Relaxed structures from a DFT study of Mo on Hf's site in HfSiO4 (I41/amd)

They can include metastable forms and reference structures, such as a clean host or a free molecule. Learned potentials proposed many of the starting structures, and made any amorphous part.

A periodic cell (Hf15MoO64Si16, charge +2), relaxed in r2SCAN:
96
Lattice="6.5812 -6.5812 5.9708 6.5812 6.5812 5.9708 -6.5812 -6.5812 5.9708" pbc="T T T"
O -1.214 -1.646 2.646
O 1.215 -1.646 2.647
Si 0 -1.646 3.731
Hf 3.291 1.643 3.732
O 3.321 -2.866 4.154
O 3.321 -0.427 4.154
O 0 -2.86 4.816
O 0 -0.432 4.816
Hf 0 -4.937 5.226
Si 3.34 -1.646 5.218
O -4.523 -4.92 5.644
O -2.079 -4.936 5.631
O 2.079 -4.936 5.631
O 4.524 -4.92 5.645
O 2.079 1.644 5.631
O 4.524 1.627 5.646
O 2.149 -1.646 6.324
O 4.64 -1.646 6.277
Si -3.294 -4.933 6.716
Si 3.295 -4.933 6.717
Hf 0 -1.647 6.699
Mo 6.582 -1.645 6.712
Si 3.295 1.641 6.717
Hf 6.581 4.935 6.735
O 0.001 -6.156 7.119
O 6.582 -6.079 7.108
O 0 -3.712 7.129
O 6.582 2.786 7.108
O 6.582 -3.589 7.155
O 6.582 0.296 7.156
O -3.291 -6.148 7.802
O 3.291 -6.148 7.802
O -3.309 -3.705 7.789
O 3.309 -3.704 7.788
O 3.308 0.411 7.788
O 3.291 2.856 7.802
Hf -3.29 -8.228 8.208
Hf 3.291 -8.227 8.207
Si 0 -4.938 8.197
Si 6.582 -4.887 8.215
Hf 3.251 -1.646 8.238
Si 6.581 1.596 8.215
O 5.41 -1.647 8.528
O 7.752 -1.647 8.527
O -1.215 -8.227 8.65
O 1.216 -8.228 8.65
O -1.21 -1.645 8.617
O 1.21 -1.646 8.617
O -1.21 -4.948 9.291
O 1.211 -4.947 9.291
O 5.362 -4.906 9.28
O 7.801 -4.907 9.279
O 5.362 1.614 9.28
O 7.801 1.614 9.279
Si 0 -8.227 9.716
Hf 3.292 -4.939 9.701
Si 0 -1.645 9.702
Si 6.582 -1.646 9.688
Hf 3.293 1.646 9.701
Hf 9.871 1.646 9.703
O 3.261 -9.447 10.124
O 3.261 -7.008 10.125
O 3.302 -2.857 10.112
O 9.861 -2.856 10.112
O 3.302 -0.436 10.112
O 9.86 -0.436 10.112
O 0 -2.856 10.787
O 6.582 -2.861 10.754
O 0.001 -0.436 10.788
O 6.581 -0.431 10.754
O 0 -9.4 10.873
O 0 -7.055 10.874
Hf 0 -11.556 11.165
Si 3.242 -8.227 11.189
Hf -0.001 -4.897 11.164
Hf 6.582 -4.937 11.197
Si 3.293 -1.646 11.206
Si 9.87 -1.646 11.206
O 2.058 -4.955 11.616
O 4.502 -4.937 11.602
O 1.942 -8.228 12.248
O 4.433 -8.228 12.295
O 2.066 -1.646 12.274
O 4.511 -1.647 12.284
O 8.653 -1.646 12.285
O 11.097 -1.646 12.274
Si 3.287 -4.941 12.687
Hf 6.582 -1.646 12.687
O 6.582 -6.161 13.1
O 6.582 -3.717 13.09
O 3.273 -6.17 13.759
O 3.29 -3.726 13.773
Hf 3.331 -8.228 14.21
Si 6.582 -4.935 14.169
O 5.371 -4.926 15.262
O 7.792 -4.926 15.262

A periodic cell (Hf15MoO64Si16, atomic moments summing to 1.9 μB), relaxed in r2SCAN:
96
Lattice="6.5812 -6.5812 5.9708 6.5812 6.5812 5.9708 -6.5812 -6.5812 5.9708" pbc="T T T"
O -1.201 -1.647 2.642
O 1.225 -1.646 2.66
Si 0.008 -1.646 3.735
Hf 3.286 1.639 3.73
O 3.324 -2.861 4.151
O 3.326 -0.432 4.152
O 0.001 -2.868 4.805
O 0.002 -0.425 4.806
Hf 0.002 -4.944 5.219
Si 3.337 -1.646 5.244
O -4.513 -4.912 5.646
O -2.073 -4.945 5.636
O 2.075 -4.93 5.633
O 4.506 -4.94 5.637
O 2.076 1.638 5.632
O 4.507 1.647 5.638
O 2.09 -1.646 6.291
O 4.532 -1.648 6.353
Mo 6.691 -1.647 6.576
Si -3.29 -4.934 6.717
Si 3.288 -4.935 6.717
Hf 0.021 -1.645 6.719
Si 3.288 1.642 6.717
Hf 6.587 4.936 6.731
O -0.003 -6.156 7.13
O 6.578 -6.12 7.126
O 0.003 -3.723 7.133
O 6.58 -3.679 7.105
O 6.584 0.387 7.106
O 6.577 2.829 7.127
O -3.29 -6.153 7.796
O 3.294 -6.156 7.79
O -3.28 -3.719 7.798
O 3.272 -3.729 7.806
O 3.272 0.436 7.805
O 3.295 2.863 7.791
Hf -3.29 -8.228 8.215
Hf 3.304 -8.227 8.204
Si -0.001 -4.94 8.209
Si 6.582 -4.892 8.201
Hf 3.292 -1.647 8.223
Si 6.582 1.599 8.201
O 7.691 -1.648 8.532
O -1.209 -8.23 8.609
O 1.23 -8.224 8.618
O -1.234 -1.647 8.636
O 1.194 -1.647 8.612
O 5.196 -1.641 8.842
O 1.209 -4.959 9.296
O -1.216 -4.939 9.294
O 5.366 -4.901 9.282
O 7.8 -4.921 9.278
O 5.366 1.606 9.283
O 7.801 1.631 9.278
Si 0.008 -8.228 9.671
Hf 3.289 -4.926 9.703
Si -0.009 -1.647 9.703
Si 6.533 -1.646 9.696
Hf 3.287 1.633 9.703
Hf 9.87 1.65 9.701
O 3.316 -9.446 10.107
O 3.318 -7.009 10.107
O 3.2 -2.88 10.147
O 9.843 -2.857 10.106
O 3.197 -0.412 10.148
O 9.841 -0.435 10.106
O 0.009 -9.426 10.781
O 0.004 -7.029 10.782
O 0.002 -2.86 10.789
O 6.633 -2.861 10.786
O 0.002 -0.434 10.789
O 6.639 -0.432 10.786
Hf 0.001 -11.535 11.195
Si 3.339 -8.227 11.179
Hf 0.001 -4.921 11.196
Hf 6.583 -4.93 11.189
Si 3.264 -1.646 11.198
Si 9.866 -1.646 11.192
O 2.07 -4.961 11.616
O 4.508 -4.929 11.607
O 2.138 -8.226 12.277
O 4.537 -8.229 12.274
O 2.068 -1.648 12.305
O 4.506 -1.644 12.253
O 8.668 -1.648 12.288
O 11.096 -1.646 12.259
Si 3.292 -4.94 12.688
Hf 6.589 -1.647 12.661
O 6.583 -6.151 13.103
O 6.582 -3.717 13.1
O 3.301 -6.155 13.769
O 3.291 -3.721 13.767
Hf 3.284 -8.227 14.174
Si 6.58 -4.934 14.179
O 5.366 -4.932 15.264
O 7.79 -4.917 15.267

A periodic cell (Hf15MoO64Si16, charge -2, atomic moments summing to 1.9 μB), relaxed in r2SCAN:
96
Lattice="6.5812 -6.5812 5.9708 6.5812 6.5812 5.9708 -6.5812 -6.5812 5.9708" pbc="T T T"
O -1.225 -1.634 2.673
O 1.225 -1.634 2.674
Si 0 -1.634 3.736
Hf 3.302 1.649 3.736
O 3.315 -0.429 4.146
O 3.32 -2.864 4.151
O 0 -2.86 4.803
O 0 -0.419 4.812
Hf 0 -4.936 5.219
Si 3.333 -1.642 5.24
O -4.501 -4.941 5.638
O -2.074 -4.947 5.637
O 2.075 -4.947 5.636
O 4.501 -4.941 5.637
O 4.51 1.632 5.638
O 2.078 1.645 5.65
O 2.062 -1.653 6.273
O 4.497 -1.624 6.353
Si -3.289 -4.943 6.718
Si 3.289 -4.943 6.717
Hf 0 -1.638 6.701
Si 3.302 1.639 6.72
Hf 6.582 4.953 6.72
O 0 -6.143 7.119
O 0 -3.717 7.111
O 6.582 -3.743 7.131
O 6.581 0.525 7.101
O 6.581 -6.163 7.16
Mo 6.582 -1.586 7.231
O 6.581 2.922 7.163
O -3.293 -6.16 7.794
O 3.293 -6.159 7.794
O -3.261 -3.738 7.799
O 3.261 -3.739 7.799
O 3.303 0.432 7.807
O 3.303 2.861 7.794
Hf -3.277 -8.227 8.219
Hf 3.277 -8.227 8.22
Si 0 -4.927 8.201
Si 6.582 -4.933 8.22
Hf 3.274 -1.66 8.195
Si 6.582 1.688 8.214
O -1.219 -8.221 8.577
O 1.219 -8.221 8.577
O -1.204 -1.642 8.611
O 1.204 -1.642 8.611
O 5.162 -1.901 8.853
O 8.001 -1.902 8.854
O -1.227 -4.895 9.258
O 1.227 -4.895 9.258
O 5.362 -4.936 9.307
O 7.8 -4.936 9.308
O 5.363 1.658 9.297
O 7.799 1.659 9.298
Si 0 -8.226 9.691
Hf 3.278 -4.932 9.71
Si 0 -1.641 9.709
Si 6.581 -1.635 9.675
Hf 3.279 1.639 9.706
Hf 9.883 1.64 9.703
O 3.262 -9.445 10.121
O 3.267 -7.01 10.116
O 3.255 -0.43 10.128
O 9.909 -0.43 10.128
O 3.159 -2.895 10.163
O 10.005 -2.895 10.163
O 0 -9.559 10.563
O 0 -6.913 10.594
O -0.001 -2.859 10.785
O 6.58 -2.847 10.834
O -0.001 -0.421 10.786
O 6.581 -0.419 10.779
Hf 0.001 -11.443 11.203
Si 3.249 -8.224 11.211
Hf 0.002 -4.995 11.185
Hf 6.58 -4.907 11.201
Si 3.262 -1.654 11.195
Si 9.901 -1.655 11.195
O 2.072 -4.949 11.61
O 4.504 -4.937 11.622
O 4.52 -8.234 12.243
O 2.084 -8.205 12.322
O 4.494 -1.653 12.256
O 8.669 -1.654 12.256
O 2.07 -1.623 12.3
O 11.093 -1.623 12.301
Si 3.279 -4.943 12.692
Hf 6.581 -1.654 12.679
O 6.582 -6.155 13.087
O 6.582 -3.73 13.118
O 3.277 -6.15 13.778
O 3.279 -3.719 13.764
Hf 3.306 -8.24 14.163
Si 6.581 -4.955 14.187
O 5.347 -4.999 15.235
O 7.815 -4.999 15.235

A periodic cell (Hf15MoO64Si16, charge -4), relaxed in r2SCAN:
96
Lattice="6.5812 -6.5812 5.9708 6.5812 6.5812 5.9708 -6.5812 -6.5812 5.9708" pbc="T T T"
O -1.218 -1.641 2.646
O 1.218 -1.631 2.654
Si -0.003 -1.636 3.727
Hf 3.295 1.692 3.721
O 3.294 -2.856 4.127
O 3.285 -0.421 4.123
O 0 -2.879 4.766
O -0.019 -0.414 4.789
Hf 0.006 -4.936 5.218
Si 3.279 -1.634 5.226
O -4.484 -4.94 5.601
O -2.067 -4.922 5.632
O 2.071 -4.917 5.624
O 4.5 -4.933 5.626
O 4.513 1.574 5.638
O 2.071 1.675 5.644
O 1.999 -1.645 6.236
O 4.423 -1.621 6.338
Si -3.293 -4.925 6.703
Si 3.285 -4.926 6.697
Hf -0.037 -1.633 6.738
Si 3.301 1.64 6.702
Hf 6.568 4.941 6.692
O 6.645 0.529 7.046
O 6.564 -6.184 7.148
O 0.008 -6.14 7.142
O 6.677 -3.784 7.112
O 0.007 -3.724 7.099
O 6.557 2.914 7.166
Mo 6.945 -1.595 7.387
O -3.297 -6.147 7.771
O 3.268 -6.146 7.758
O -3.325 -3.727 7.777
O 3.264 -3.733 7.79
O 3.268 0.452 7.803
O 3.331 2.868 7.764
Hf -3.287 -8.204 8.214
Hf 3.281 -8.215 8.171
Si 6.602 -4.953 8.21
Si -0.002 -4.916 8.203
Hf 3.33 -1.647 8.153
Si 6.598 1.643 8.194
O -1.219 -8.223 8.595
O 1.226 -8.226 8.592
O -1.195 -1.605 8.577
O 1.233 -1.645 8.628
O 5.184 -1.795 8.835
O -1.237 -4.896 9.242
O 7.972 -2.375 9.174
O 7.786 -5.043 9.325
O 1.228 -4.876 9.255
O 5.362 -4.905 9.272
O 5.374 1.601 9.278
O 7.803 1.692 9.291
Si 0.005 -8.224 9.706
Hf 3.285 -4.907 9.683
Si -0.016 -1.633 9.68
Si 6.588 -1.624 9.709
Hf 3.29 1.641 9.684
Hf 9.879 1.63 9.68
O 3.349 -6.99 10.026
O 3.307 -9.433 10.06
O 3.26 -0.404 10.136
O 9.784 -0.428 10.119
O 3.213 -2.882 10.166
O 10.118 -2.947 10.246
O -0.001 -9.55 10.585
O 0.002 -6.897 10.578
O -0.014 -2.849 10.781
O -0.001 -0.415 10.776
O 6.385 -2.837 10.919
O 6.601 -0.429 10.86
Si 3.352 -8.194 11.13
Hf 0.01 -11.442 11.213
Hf 0 -4.993 11.187
Hf 6.573 -4.897 11.199
Si 9.886 -1.662 11.168
Si 3.263 -1.633 11.189
O 2.09 -4.918 11.576
O 4.505 -4.95 11.602
O 4.595 -8.235 12.142
O 2.142 -8.087 12.134
O 8.658 -1.699 12.247
O 2.054 -1.623 12.279
O 4.463 -1.597 12.287
O 11.077 -1.554 12.286
Si 3.284 -4.918 12.673
Hf 6.56 -1.653 12.691
O 6.599 -6.133 13.072
O 6.579 -3.723 13.146
O 3.289 -3.684 13.735
O 3.296 -6.092 13.774
Hf 2.929 -8.204 14.091
Si 6.582 -4.957 14.191
O 5.349 -4.991 15.236
O 7.818 -4.983 15.235

A periodic cell (Hf15MoO64Si16, charge -3, atomic moments summing to 1 μB), relaxed in r2SCAN:
96
Lattice="6.5812 -6.5812 5.9708 6.5812 6.5812 5.9708 -6.5812 -6.5812 5.9708" pbc="T T T"
O -1.227 -1.644 2.676
O 1.226 -1.649 2.676
Si 0 -1.646 3.735
Hf 3.307 1.658 3.725
O 3.328 -2.864 4.133
O 3.324 -0.428 4.133
O -0.002 -2.875 4.795
O 0.003 -0.418 4.795
Hf 0 -4.974 5.207
Si 3.336 -1.646 5.229
O -2.078 -4.95 5.632
O -4.507 -4.91 5.634
O 2.08 -4.941 5.633
O 4.508 -4.917 5.633
O 4.508 1.618 5.634
O 2.079 1.657 5.63
O 2.042 -1.649 6.23
O 4.485 -1.643 6.352
Si -3.295 -4.938 6.71
Si 3.297 -4.936 6.71
Hf -0.002 -1.645 6.69
Si 3.295 1.645 6.709
Hf 6.582 4.936 6.72
O 0.003 -6.146 7.115
O 6.58 -3.799 7.086
O -0.003 -3.722 7.101
O 6.584 0.506 7.087
O 6.585 -6.2 7.171
O 6.577 2.907 7.17
Mo 6.582 -1.646 7.347
O -3.305 -6.161 7.779
O 3.299 -6.159 7.781
O -3.263 -3.739 7.797
O 3.275 -3.738 7.799
O 3.263 0.447 7.797
O 3.304 2.867 7.78
Hf -3.276 -8.228 8.202
Hf 3.275 -8.228 8.202
Si 0 -4.928 8.194
Si 6.583 -4.946 8.207
Hf 3.259 -1.645 8.181
Si 6.581 1.654 8.207
O -1.219 -8.224 8.549
O 1.219 -8.229 8.549
O 1.194 -1.651 8.594
O -1.193 -1.642 8.594
O 8.158 -1.665 8.971
O 5.008 -1.618 8.968
O -1.228 -4.898 9.247
O 1.23 -4.891 9.244
O 5.36 -4.936 9.29
O 7.803 -4.929 9.292
O 5.359 1.637 9.291
O 7.803 1.644 9.292
Si 6.582 -1.646 9.591
Si 0 -8.227 9.664
Hf 3.274 -4.924 9.702
Si 0 -1.646 9.702
Hf 3.272 1.63 9.7
Hf 9.89 1.63 9.695
O 3.259 -9.445 10.101
O 3.252 -7.01 10.103
O 3.132 -2.9 10.167
O 10.05 -2.901 10.17
O 3.112 -0.391 10.171
O 10.035 -0.392 10.17
O -0.004 -9.551 10.548
O 0.004 -6.905 10.55
O -0.002 -2.866 10.778
O 6.571 -2.854 10.783
O 0.002 -0.427 10.779
O 6.592 -0.438 10.784
Hf 0.002 -11.438 11.192
Si 3.245 -8.228 11.198
Hf 0.002 -5.017 11.193
Hf 6.579 -4.899 11.178
Si 3.238 -1.646 11.182
Si 9.926 -1.647 11.182
O 2.073 -4.954 11.604
O 4.503 -4.933 11.604
O 4.538 -8.226 12.199
O 8.679 -1.652 12.228
O 4.484 -1.639 12.229
O 2.097 -8.236 12.322
O 2.063 -1.654 12.314
O 11.101 -1.643 12.314
Hf 6.582 -1.647 12.62
Si 3.285 -4.938 12.68
O 6.586 -6.151 13.071
O 6.58 -3.728 13.086
O 3.305 -6.138 13.767
O 3.285 -3.715 13.75
Hf 3.325 -8.228 14.152
Si 6.581 -4.946 14.164
O 5.351 -4.983 15.216
O 7.81 -4.976 15.217

A periodic cell (Hf15MoO64Si16, charge -1, atomic moments summing to 2.8 μB), relaxed in r2SCAN:
96
Lattice="6.5812 -6.5812 5.9708 6.5812 6.5812 5.9708 -6.5812 -6.5812 5.9708" pbc="T T T"
O -1.222 -1.651 2.661
O 1.222 -1.651 2.662
Si 0 -1.649 3.728
Hf 3.295 1.641 3.734
O 3.301 -2.866 4.145
O 3.299 -0.431 4.146
O 0 -2.864 4.809
O 0 -0.433 4.807
Hf -0.001 -4.929 5.237
Si 3.311 -1.649 5.232
O -4.503 -4.947 5.635
O -2.073 -4.935 5.65
O 2.074 -4.935 5.648
O 4.503 -4.948 5.634
O 2.074 1.638 5.649
O 4.503 1.65 5.634
O 2.069 -1.649 6.295
O 4.496 -1.648 6.327
Si -3.297 -4.937 6.721
Si 3.297 -4.937 6.72
Hf 0 -1.647 6.706
Si 3.297 1.639 6.72
Hf 6.583 4.934 6.716
Mo 6.581 -1.652 7.037
O 0 -6.141 7.147
O 6.581 -3.764 7.122
O 0 -3.713 7.122
O 6.58 0.465 7.125
O 6.581 -6.179 7.155
O 6.581 2.881 7.152
O -3.295 -6.155 7.798
O 3.295 -6.154 7.798
O -3.3 -3.723 7.801
O 3.301 -3.724 7.801
O 3.303 0.426 7.801
O 3.294 2.856 7.799
Hf -3.283 -8.229 8.217
Hf 3.282 -8.229 8.219
Si 6.582 -4.955 8.219
Si 0 -4.919 8.216
Hf 3.282 -1.649 8.199
Si 6.582 1.659 8.218
O -1.22 -8.226 8.599
O 1.22 -8.226 8.599
O -1.213 -1.648 8.621
O 1.213 -1.648 8.62
O 5.324 -1.652 8.753
O 7.839 -1.652 8.754
O -1.23 -4.883 9.271
O 1.231 -4.883 9.27
O 5.365 -4.937 9.304
O 7.797 -4.937 9.305
O 5.365 1.642 9.304
O 7.797 1.641 9.305
Si 0 -8.23 9.706
Hf 3.286 -4.94 9.709
Si 0 -1.649 9.71
Hf 3.283 1.642 9.71
Hf 9.879 1.642 9.706
Si 6.581 -1.651 9.79
O 3.281 -9.447 10.116
O 3.284 -7.012 10.116
O 3.273 -2.868 10.124
O 9.89 -2.868 10.124
O 3.277 -0.43 10.123
O 9.887 -0.431 10.124
O 0 -9.548 10.607
O 0 -6.919 10.619
O -0.001 -2.867 10.786
O 6.581 -2.876 10.839
O -0.001 -0.433 10.789
O 6.581 -0.422 10.835
Hf 0.002 -11.476 11.194
Si 3.271 -8.23 11.202
Hf 0.002 -4.985 11.192
Hf 6.58 -4.95 11.208
Si 3.285 -1.649 11.197
Si 9.878 -1.649 11.198
O 2.078 -4.931 11.606
O 4.508 -4.943 11.621
O 2.085 -8.23 12.296
O 4.514 -8.231 12.264
O 2.076 -1.649 12.283
O 4.506 -1.649 12.271
O 8.657 -1.649 12.271
O 11.087 -1.649 12.284
Si 3.285 -4.942 12.692
Hf 6.581 -1.649 12.737
O 6.582 -6.164 13.089
O 6.582 -3.736 13.123
O 3.278 -6.157 13.772
O 3.287 -3.724 13.769
Hf 3.298 -8.23 14.166
Si 6.581 -4.961 14.188
O 5.351 -5.003 15.242
O 7.812 -5.003 15.241

A periodic cell (Hf15MoO64Si16, charge +1, atomic moments summing to 0.9 μB), relaxed in r2SCAN:
96
Lattice="6.5812 -6.5812 5.9708 6.5812 6.5812 5.9708 -6.5812 -6.5812 5.9708" pbc="T T T"
O -1.213 -1.643 2.645
O 1.213 -1.643 2.646
Si 0 -1.643 3.731
Hf 3.286 1.643 3.728
O 3.299 -2.861 4.147
O 3.299 -0.425 4.148
O 0 -2.856 4.815
O 0 -0.429 4.815
Hf 0 -4.929 5.218
Si 3.317 -1.643 5.22
O -4.509 -4.935 5.639
O -2.072 -4.935 5.636
O 2.073 -4.936 5.635
O 4.509 -4.936 5.638
O 4.51 1.649 5.638
O 2.074 1.651 5.635
O 2.11 -1.643 6.313
O 4.556 -1.643 6.295
Si -3.289 -4.935 6.717
Si 3.289 -4.935 6.716
Hf 0 -1.641 6.708
Mo 6.583 -1.645 6.717
Si 3.291 1.649 6.716
Hf 6.583 4.939 6.724
O 0.001 -6.154 7.122
O 6.581 -6.114 7.119
O 0.001 -3.717 7.138
O 6.581 -3.67 7.137
O 6.581 0.377 7.141
O 6.581 2.828 7.117
O -3.288 -6.152 7.796
O 3.288 -6.151 7.797
O -3.288 -3.714 7.794
O 3.288 -3.716 7.794
O 3.29 0.429 7.794
O 3.289 2.865 7.797
Hf -3.294 -8.224 8.215
Hf 3.294 -8.224 8.216
Si 0 -4.942 8.208
Si 6.582 -4.908 8.213
Hf 3.266 -1.643 8.207
Si 6.582 1.619 8.209
O 5.407 -1.647 8.528
O 7.756 -1.646 8.528
O -1.213 -1.642 8.621
O 1.214 -1.642 8.62
O -1.214 -8.222 8.656
O 1.214 -8.222 8.656
O -1.209 -4.956 9.3
O 1.21 -4.956 9.299
O 5.364 -4.925 9.285
O 7.799 -4.925 9.286
O 5.365 1.641 9.284
O 7.797 1.641 9.285
Si 0 -8.223 9.726
Hf 3.295 -4.937 9.703
Si 0.001 -1.641 9.701
Si 6.582 -1.644 9.678
Hf 3.295 1.651 9.704
Hf 9.867 1.651 9.7
O 3.283 -9.442 10.118
O 3.283 -7.005 10.118
O 3.314 -2.853 10.104
O 9.85 -2.853 10.105
O 3.316 -0.433 10.104
O 9.848 -0.433 10.104
O 6.582 -2.856 10.749
O 6.581 -0.43 10.747
O -0.001 -2.857 10.781
O 0 -0.429 10.784
O -0.001 -9.399 10.875
O 0 -7.049 10.877
Hf 0.001 -11.54 11.196
Si 3.265 -8.224 11.19
Hf 0.002 -4.907 11.197
Hf 6.58 -4.937 11.191
Si 3.299 -1.643 11.194
Si 9.864 -1.643 11.196
O 2.071 -4.933 11.61
O 4.508 -4.93 11.607
O 2.026 -8.224 12.265
O 4.473 -8.224 12.283
O 2.075 -1.644 12.266
O 4.512 -1.644 12.28
O 8.651 -1.644 12.281
O 11.088 -1.644 12.267
Si 3.291 -4.933 12.687
Hf 6.581 -1.643 12.69
O 6.582 -6.149 13.108
O 6.582 -3.711 13.095
O 3.292 -6.153 13.765
O 3.293 -3.716 13.768
Hf 3.315 -8.224 14.175
Si 6.581 -4.925 14.18
O 5.37 -4.911 15.27
O 7.792 -4.91 15.269

A periodic cell (Hf15MoO64Si16, charge -1, atomic moments summing to 2.8 μB), relaxed in r2SCAN:
96
Lattice="6.5812 -6.5812 5.9708 6.5812 6.5812 5.9708 -6.5812 -6.5812 5.9708" pbc="T T T"
O -1.245 -1.652 2.684
O 1.198 -1.651 2.672
Si -0.021 -1.653 3.747
Hf 3.283 1.653 3.746
O 3.256 -2.871 4.161
O 3.279 -0.436 4.162
O -0.015 -2.876 4.813
O -0.017 -0.434 4.822
Hf -0.019 -4.946 5.237
Si 3.244 -1.654 5.241
O 4.48 1.641 5.646
O -4.52 -4.956 5.651
O -2.093 -4.933 5.655
O 2.057 -4.943 5.654
O 4.488 -4.928 5.65
O 2.051 1.642 5.656
O 2.022 -1.644 6.311
O 4.412 -1.673 6.366
Si -3.31 -4.941 6.736
Si 3.277 -4.937 6.732
Hf -0.035 -1.648 6.731
Si 3.272 1.639 6.73
Hf 6.563 4.919 6.734
Mo 6.45 -1.743 6.751
O 6.541 -3.797 7.098
O -0.017 -3.718 7.122
O 6.537 0.438 7.07
O -0.019 -6.15 7.167
O 6.568 -6.193 7.158
O 6.567 2.864 7.167
O -3.306 -6.163 7.81
O 3.273 -6.156 7.811
O -3.31 -3.733 7.82
O 3.28 -3.724 7.816
O 3.266 0.426 7.812
O 3.277 2.855 7.813
Hf -3.305 -8.235 8.223
Hf 3.267 -8.232 8.231
Si 6.559 -4.967 8.222
Si -0.016 -4.916 8.223
Hf 3.282 -1.648 8.234
Si 6.558 1.603 8.199
O -1.242 -8.27 8.613
O 1.202 -8.249 8.588
O -1.217 -1.653 8.627
O 1.211 -1.651 8.647
O 5.393 -1.616 8.676
O 7.928 -1.648 8.882
O 5.344 -4.952 9.305
O -1.245 -4.872 9.28
O 1.215 -4.861 9.278
O 7.776 -4.932 9.304
O 5.346 1.619 9.297
O 7.774 1.594 9.294
Si -0.009 -8.201 9.683
Hf 3.265 -4.944 9.723
Si -0.012 -1.644 9.72
Hf 3.273 1.644 9.719
Hf 9.854 1.629 9.712
Si 6.602 -1.644 9.76
O 3.243 -9.448 10.141
O 3.226 -7.019 10.143
O 3.293 -2.863 10.131
O 3.277 -0.431 10.135
O 9.932 -2.878 10.156
O 9.943 -0.416 10.161
O -0.019 -6.88 10.574
O 0.026 -9.423 10.744
O -0.02 -2.853 10.808
O 6.522 -2.874 10.829
O -0.021 -0.423 10.793
O 6.532 -0.43 10.847
Hf -0.013 -11.505 11.205
Si 3.229 -8.235 11.239
Hf -0.02 -4.956 11.206
Hf 6.558 -4.941 11.213
Si 3.275 -1.649 11.211
Si 9.881 -1.649 11.212
O 2.062 -4.925 11.618
O 4.489 -4.948 11.627
O 4.495 -8.23 12.266
O 2.055 -1.653 12.284
O 8.642 -1.65 12.264
O 11.074 -1.653 12.319
O 4.48 -1.646 12.297
O 2.068 -8.247 12.372
Si 3.27 -4.942 12.704
Hf 6.56 -1.652 12.709
O 6.558 -6.159 13.119
O 6.569 -3.732 13.112
O 3.289 -6.149 13.791
O 3.264 -3.723 13.78
Hf 3.264 -8.232 14.199
Si 6.565 -4.941 14.195
O 7.784 -4.95 15.268
O 5.351 -4.923 15.275

A periodic cell (Hf15MoO64Si16, charge -1, atomic moments summing to 2.8 μB), relaxed in r2SCAN:
96
Lattice="6.5812 -6.5812 5.9708 6.5812 6.5812 5.9708 -6.5812 -6.5812 5.9708" pbc="T T T"
O -1.217 -1.647 2.653
O 1.227 -1.647 2.667
Si 0.002 -1.647 3.729
Hf 3.293 1.639 3.729
O 3.326 -2.862 4.152
O 3.329 -0.431 4.153
O -0.002 -2.868 4.8
O -0.002 -0.426 4.801
Hf 0.002 -4.94 5.221
Si 3.332 -1.647 5.248
O 4.502 -4.951 5.631
O -4.501 -4.93 5.632
O -2.071 -4.939 5.639
O 2.075 -4.931 5.638
O 2.075 1.638 5.638
O 4.501 1.66 5.63
O 2.068 -1.646 6.279
O 4.492 -1.649 6.38
Si -3.292 -4.934 6.715
Si 3.293 -4.937 6.717
Hf 0.017 -1.645 6.708
Si 3.293 1.644 6.716
Hf 6.585 4.935 6.717
Mo 6.708 -1.659 6.78
O 6.576 -6.174 7.144
O -0.002 -6.144 7.138
O 6.611 -3.767 7.076
O 0.003 -3.716 7.117
O 6.611 0.467 7.072
O 6.576 2.879 7.146
O -3.292 -6.153 7.794
O 3.294 -6.157 7.792
O -3.291 -3.719 7.796
O 3.283 -3.73 7.803
O 3.282 0.437 7.802
O 3.296 2.863 7.793
Hf -3.286 -8.228 8.213
Hf 3.288 -8.228 8.211
Si -0.002 -4.922 8.208
Si 6.588 -4.937 8.198
Hf 3.299 -1.647 8.212
Si 6.589 1.636 8.195
O -1.221 -8.229 8.572
O 1.224 -8.231 8.596
O -1.227 -1.646 8.629
O 1.2 -1.646 8.606
O 7.75 -1.641 8.657
O 5.216 -1.647 8.858
O -1.23 -4.887 9.268
O 1.223 -4.908 9.272
O 5.369 -4.912 9.283
O 7.801 -4.937 9.288
O 5.369 1.614 9.282
O 7.802 1.639 9.287
Si -0.009 -8.223 9.671
Hf 3.286 -4.926 9.702
Si -0.002 -1.645 9.702
Si 6.537 -1.646 9.744
Hf 3.286 1.633 9.702
Hf 9.876 1.65 9.699
O 3.296 -9.446 10.115
O 3.294 -7.009 10.116
O 3.208 -2.877 10.139
O 9.858 -2.86 10.113
O 3.208 -0.414 10.139
O 9.861 -0.431 10.114
O -0.022 -6.941 10.632
O -0.028 -9.491 10.656
O 0.003 -2.86 10.783
O 6.619 -2.867 10.819
O 0.003 -0.43 10.781
O 6.617 -0.426 10.821
Hf 0.003 -11.492 11.186
Si 3.319 -8.228 11.193
Hf 0.004 -4.962 11.186
Hf 6.583 -4.934 11.193
Si 3.265 -1.646 11.192
Si 9.869 -1.646 11.194
O 2.081 -4.942 11.602
O 4.511 -4.935 11.61
O 4.503 -1.646 12.245
O 2.149 -8.23 12.317
O 4.541 -8.227 12.264
O 2.073 -1.647 12.299
O 8.665 -1.646 12.281
O 11.089 -1.647 12.266
Si 3.29 -4.94 12.686
Hf 6.583 -1.647 12.696
O 6.585 -6.157 13.091
O 6.58 -3.729 13.107
O 3.292 -6.155 13.767
O 3.288 -3.721 13.765
Hf 3.29 -8.227 14.183
Si 6.58 -4.948 14.179
O 5.354 -4.978 15.242
O 7.802 -4.955 15.246
